Relaxed structures: SnGeSi2O8

In SnGeSi2O8, every Ge atom was replaced by Hf or Pb. Each began in the structure of SnGeSi2O8, and the atoms and the lattice relaxed within its symmetry.

SnGeSi2O8 (C2/m), relaxed in LDA (Quantum ESPRESSO):
{"group": "C2/m", "cell": {"a": 8.677, "b": 5.719, "c": 4.371, "beta": 91.33}, "sites": [["Ge", "2b", 0, 0.5, 0], ["O", "4i", 0.1571, 0, 0.6604], ["O", "4i", 0.1593, 0.5, 0.6979], ["O", "8j", 0.106, 0.2664, 0.2103], ["Si", "4f", 0.25, 0.25, 0.5], ["Sn", "2a", 0, 0, 0]]}

SnGeSi2O8 (C2/m), relaxed in LAK (VASP):
{"group": "C2/m", "cell": {"a": 8.779, "b": 5.768, "c": 4.412, "beta": 91.51}, "sites": [["Ge", "2b", 0, 0.5, 0], ["O", "4i", 0.1582, 0, 0.6619], ["O", "4i", 0.1594, 0.5, 0.6971], ["O", "8j", 0.1058, 0.2646, 0.2108], ["Si", "4f", 0.25, 0.25, 0.5], ["Sn", "2a", 0, 0, 0]]}

SnHfSi2O8 (C2/m), relaxed in LDA (Quantum ESPRESSO):
{"group": "C2/m", "cell": {"a": 8.982, "b": 5.84, "c": 4.491, "beta": 91.09}, "sites": [["Hf", "2b", 0, 0.5, 0], ["O", "4i", 0.1598, 0, 0.6809], ["O", "4i", 0.1621, 0.5, 0.6755], ["O", "8j", 0.1113, 0.252, 0.2229], ["Si", "4f", 0.25, 0.25, 0.5], ["Sn", "2a", 0, 0, 0]]}

SnPbSi2O8 (C2/m), relaxed in LDA (Quantum ESPRESSO):
{"group": "C2/m", "cell": {"a": 9.008, "b": 5.947, "c": 4.522, "beta": 91.52}, "sites": [["O", "4i", 0.1619, 0.5, 0.6609], ["O", "4i", 0.1625, 0, 0.6841], ["O", "8j", 0.1129, 0.2401, 0.2234], ["Pb", "2b", 0, 0.5, 0], ["Si", "4f", 0.25, 0.25, 0.5], ["Sn", "2a", 0, 0, 0]]}

SnPbSi2O8 (C2/m), relaxed in LAK (VASP):
{"group": "C2/m", "cell": {"a": 9.099, "b": 6.031, "c": 4.565, "beta": 91.96}, "sites": [["O", "4i", 0.1619, 0.5, 0.6584], ["O", "4i", 0.1626, 0, 0.6863], ["O", "8j", 0.113, 0.238, 0.2243], ["Pb", "2b", 0, 0.5, 0], ["Si", "4f", 0.25, 0.25, 0.5], ["Sn", "2a", 0, 0, 0]]}

SnHfSi2O8 (C2/m), held on the lattice of SnGeSi2O8, relaxed in r2SCAN (VASP):
{"group": "C2/m", "cell": {"a": 8.736, "b": 5.745, "c": 4.397, "beta": 91.41}, "sites": [["Hf", "2b", 0, 0.5, 0], ["O", "4i", 0.154, 0, 0.6708], ["O", "4i", 0.1558, 0.5, 0.666], ["O", "8j", 0.1183, 0.2505, 0.2109], ["Si", "4f", 0.25, 0.25, 0.5], ["Sn", "2a", 0, 0, 0]]}

SnHfSi2O8 (C2/m), held on the lattice of SnGeSi2O8, relaxed in PBEsol (VASP):
{"group": "C2/m", "cell": {"a": 8.757, "b": 5.76, "c": 4.409, "beta": 91.37}, "sites": [["Hf", "2b", 0, 0.5, 0], ["O", "4i", 0.1533, 0, 0.6692], ["O", "4i", 0.1554, 0.5, 0.6654], ["O", "8j", 0.1188, 0.2514, 0.2091], ["Si", "4f", 0.25, 0.25, 0.5], ["Sn", "2a", 0, 0, 0]]}

SnHfSi2O8 (C2/m), held on the lattice of SnGeSi2O8, relaxed in LDA (Quantum ESPRESSO):
{"group": "C2/m", "cell": {"a": 8.677, "b": 5.718, "c": 4.371, "beta": 91.33}, "sites": [["Hf", "2b", 0, 0.5, 0], ["O", "4i", 0.15, 0, 0.6627], ["O", "4i", 0.1523, 0.5, 0.6575], ["O", "8j", 0.1234, 0.2505, 0.2014], ["Si", "4f", 0.25, 0.25, 0.5], ["Sn", "2a", 0, 0, 0]]}
